Relaxed structures: PdNiGe

Biaxial strain was applied to PdNiGe in the (0001) plane. Positive strain is tensile. Indices refer to the conventional cell of the ordered crystal (P3m1). The atoms and the rest of the lattice relaxed, so that the only stress is the imposed one.

PdNiGe (P3m1), -1.6% biaxial strain in the (0001) plane, relaxed in PBE (GPAW):
{"group": "P3m1", "cell": {"a": 4.002, "c": 6.197}, "sites": [["Ge", "1a", 0, 0, 0.6577], ["Ge", "1c", "2/3", "1/3", 0.2198], ["Ni", "1a", 0, 0, 0.2841], ["Ni", "1b", "1/3", "2/3", 0.5084], ["Pd", "1b", "1/3", "2/3", 0.0434], ["Pd", "1c", "2/3", "1/3", 0.7867]]}

PdNiGe (P3m1), -0.8% biaxial strain in the (0001) plane, relaxed in PBE (GPAW):
{"group": "P3m1", "cell": {"a": 4.035, "c": 6.08}, "sites": [["Ge", "1a", 0, 0, 0.6619], ["Ge", "1c", "2/3", "1/3", 0.2228], ["Ni", "1a", 0, 0, 0.2811], ["Ni", "1b", "1/3", "2/3", 0.5091], ["Pd", "1b", "1/3", "2/3", 0.0415], ["Pd", "1c", "2/3", "1/3", 0.7835]]}

PdNiGe (P3m1), +0.8% biaxial strain in the (0001) plane, relaxed in PBE (GPAW):
{"group": "P3m1", "cell": {"a": 4.1, "c": 5.852}, "sites": [["Ge", "1a", 0, 0, 0.6723], ["Ge", "1c", "2/3", "1/3", 0.2305], ["Ni", "1a", 0, 0, 0.2754], ["Ni", "1b", "1/3", "2/3", 0.5099], ["Pd", "1b", "1/3", "2/3", 0.0363], ["Pd", "1c", "2/3", "1/3", 0.7756]]}

PdNiGe (P3m1), +1.6% biaxial strain in the (0001) plane, relaxed in PBE (GPAW):
{"group": "P3m1", "cell": {"a": 4.133, "c": 5.745}, "sites": [["Ge", "1a", 0, 0, 0.6785], ["Ge", "1c", "2/3", "1/3", 0.2356], ["Ni", "1a", 0, 0, 0.2727], ["Ni", "1b", "1/3", "2/3", 0.5093], ["Pd", "1b", "1/3", "2/3", 0.0329], ["Pd", "1c", "2/3", "1/3", 0.771]]}

PdNiGe (P3m1), +1.6% biaxial strain in the (0001) plane, other dimensions held, relaxed in PBE (GPAW):
{"group": "P3m1", "cell": {"a": 4.133, "c": 5.96}, "sites": [["Ge", "1a", 0, 0, 0.6677], ["Ge", "1c", "2/3", "1/3", 0.2229], ["Ni", "1a", 0, 0, 0.2774], ["Ni", "1b", "1/3", "2/3", 0.5134], ["Pd", "1b", "1/3", "2/3", 0.0411], ["Pd", "1c", "2/3", "1/3", 0.7775]]}
